Relaxed structures: Hf3RhCoCuAl3

One point defect at a time was put into Hf3RhCoCuAl3: Rh-on-Al antisite; Al-on-Hf antisite; Cu-on-Hf antisite. The perfect cell has 27 atoms. Its lattice was held, and the atoms relaxed.

A neutral Rh-on-Al antisite in Hf3RhCoCuAl3 (P-6), 27-atom cell, relaxed in r2SCAN:
27
Lattice="7.0984 0 3.2996 -3.5492 6.1474 3.2996 -3.5492 -6.1474 3.2996" pbc="T T T"
Co -0.006 0.029 1.666
Hf -1.412 -1.57 3.275
Hf 2.039 -0.271 3.357
Hf -0.562 1.966 3.362
Cu -3.448 2.062 3.47
Al -1.804 -4.081 4.917
Al 0.916 -2.51 4.855
Rh 3.539 -2.041 4.906
Rh -3.564 -2.083 4.974
Co -0.094 -0.11 4.969
Al -2.612 0.386 4.993
Al 4.43 0.533 4.995
Rh 1.782 1.983 5.025
Al 4.434 3.57 4.992
Al -2.608 3.718 5.01
Rh -0.072 4.191 4.973
Cu 0.089 -4.085 6.524
Cu -3.574 2.046 6.497
Hf 2.89 -4.173 6.576
Hf -1.375 -1.681 6.642
Hf -5.1 -0.393 6.577
Hf 1.996 -0.388 6.568
Hf -0.606 1.96 6.554
Hf 2.148 4.576 6.58
Co -0.018 -0.015 8.22
Al -2.637 0.467 8.166
Al 1.681 2.063 8.19

A neutral Rh-on-Al antisite in Hf3RhCoCuAl3 (P-6), 27-atom cell, relaxed in PBEsol:
27
Lattice="7.0635 0 3.2891 -3.5317 6.1171 3.2891 -3.5317 -6.1171 3.2891" pbc="T T T"
Co -0.005 0.03 1.658
Hf -1.4 -1.56 3.266
Hf 2.021 -0.265 3.347
Cu -3.432 2.05 3.439
Hf -0.567 1.953 3.35
Al -1.807 -4.06 4.904
Al 0.918 -2.488 4.851
Rh 3.523 -2.031 4.889
Rh -3.544 -2.07 4.958
Co -0.094 -0.106 4.957
Al -2.602 0.384 4.977
Al 4.415 0.516 4.967
Rh 1.755 1.977 5.003
Al 4.426 3.565 4.966
Al -2.595 3.697 4.99
Rh -0.071 4.166 4.959
Cu 0.085 -4.066 6.506
Hf 1.988 -0.372 6.544
Hf -0.605 1.948 6.537
Cu -3.554 2.037 6.493
Hf 2.875 -4.155 6.554
Hf -1.37 -1.679 6.624
Hf -5.075 -0.387 6.557
Hf 2.144 4.541 6.556
Al -2.62 0.454 8.149
Co -0.016 -0.015 8.194
Al 1.674 2.055 8.169

A neutral Al-on-Hf antisite in Hf3RhCoCuAl3 (P-6), 27-atom cell, relaxed in r2SCAN:
27
Lattice="7.0984 0 3.2996 -3.5492 6.1474 3.2996 -3.5492 -6.1474 3.2996" pbc="T T T"
Co 0.001 0.045 1.688
Hf -1.399 -1.567 3.279
Hf 2.042 -0.323 3.315
Hf -0.637 1.966 3.391
Cu -3.512 2.042 3.487
Al 0.914 -2.544 4.837
Rh 3.533 -2.062 4.829
Al -1.813 -4.08 4.904
Rh -3.559 -2.091 5.003
Co 0.018 -0.014 5.016
Al -2.578 0.388 5.018
Al 4.45 0.514 5.005
Al 4.474 3.568 5.016
Al -2.567 3.713 4.999
Rh 0.013 4.072 5.024
Al 1.759 2.062 5.1
Cu -3.632 2.063 6.427
Hf 2.87 -4.168 6.558
Cu 0.021 -4.098 6.576
Hf -1.337 -1.631 6.616
Hf 2.075 -0.484 6.605
Hf -5.105 -0.37 6.571
Al -0.729 1.957 6.566
Hf 2.219 4.665 6.601
Co -0.001 -0.01 8.149
Al -2.655 0.484 8.134
Al 1.583 2.049 8.117

A neutral Al-on-Hf antisite in Hf3RhCoCuAl3 (P-6), 27-atom cell, relaxed in PBEsol:
27
Lattice="7.0635 0 3.2891 -3.5317 6.1171 3.2891 -3.5317 -6.1171 3.2891" pbc="T T T"
Co -0.003 0.04 1.671
Hf -1.395 -1.554 3.276
Hf 2.016 -0.323 3.3
Cu -3.488 2.029 3.424
Hf -0.648 1.95 3.373
Al 0.918 -2.504 4.843
Rh 3.521 -2.055 4.805
Al -1.834 -4.058 4.903
Rh -3.542 -2.073 4.99
Co 0.012 -0.008 5.007
Al -2.582 0.399 5.007
Al 4.437 0.49 4.954
Al 4.464 3.569 4.973
Al -2.567 3.678 4.987
Rh 0.006 4.048 5.011
Al 1.736 2.052 5.059
Cu 0.016 -4.075 6.544
Hf 2.862 -4.148 6.528
Cu -3.608 2.052 6.473
Hf -1.333 -1.614 6.594
Hf 2.079 -0.464 6.58
Hf -5.08 -0.371 6.56
Al -0.72 1.947 6.555
Hf 2.223 4.62 6.575
Co 0.007 -0.008 8.128
Al -2.636 0.455 8.135
Al 1.61 2.042 8.11

A neutral Cu-on-Hf antisite in Hf3RhCoCuAl3 (P-6), 27-atom cell, relaxed in r2SCAN:
27
Lattice="7.0984 0 3.2996 -3.5492 6.1474 3.2996 -3.5492 -6.1474 3.2996" pbc="T T T"
Co 0.007 0.068 1.727
Hf -1.427 -1.57 3.276
Hf 2.085 -0.297 3.315
Hf -0.622 1.974 3.412
Cu -3.524 2.038 3.555
Al 0.933 -2.593 4.745
Rh 3.545 -2.007 4.811
Al -1.786 -4.072 4.92
Co 0.061 -0.06 4.968
Al 4.459 0.547 5.033
Rh 0.05 4.126 4.999
Rh -3.547 -2.091 5.058
Al -2.516 0.408 5.081
Al 4.479 3.544 5.06
Al -2.513 3.699 5.056
Al 1.714 2.054 5.158
Cu -3.767 2.069 6.324
Cu 0.056 -4.087 6.578
Hf 2.886 -4.144 6.582
Hf -1.292 -1.65 6.621
Hf 2.101 -0.542 6.61
Hf -5.13 -0.353 6.569
Cu -0.861 1.91 6.573
Hf 2.241 4.694 6.615
Al 1.421 2.026 7.954
Al -2.624 0.532 8.064
Co 0.019 -0.075 8.168

A neutral Cu-on-Hf antisite in Hf3RhCoCuAl3 (P-6), 27-atom cell, relaxed in PBEsol:
27
Lattice="7.0635 0 3.2891 -3.5317 6.1171 3.2891 -3.5317 -6.1171 3.2891" pbc="T T T"
Co 0.005 0.067 1.72
Hf -1.43 -1.567 3.265
Hf 2.066 -0.287 3.303
Hf -0.626 1.956 3.409
Cu -3.5 2.023 3.533
Al 0.933 -2.569 4.731
Rh 3.524 -1.999 4.77
Al -1.797 -4.049 4.91
Co 0.059 -0.061 4.965
Al 4.443 0.532 5.003
Al 4.468 3.534 5.04
Al -2.502 3.686 5.04
Rh 0.048 4.106 4.984
Rh -3.529 -2.078 5.063
Al -2.506 0.399 5.073
Al 1.694 2.043 5.141
Cu -3.75 2.061 6.317
Cu -0.849 1.904 6.547
Cu 0.055 -4.067 6.554
Hf 2.872 -4.118 6.556
Hf -1.279 -1.647 6.602
Hf 2.106 -0.54 6.589
Hf -5.114 -0.341 6.55
Hf 2.243 4.667 6.59
Al 1.419 2.016 7.935
Al -2.606 0.518 8.042
Co 0.02 -0.073 8.132
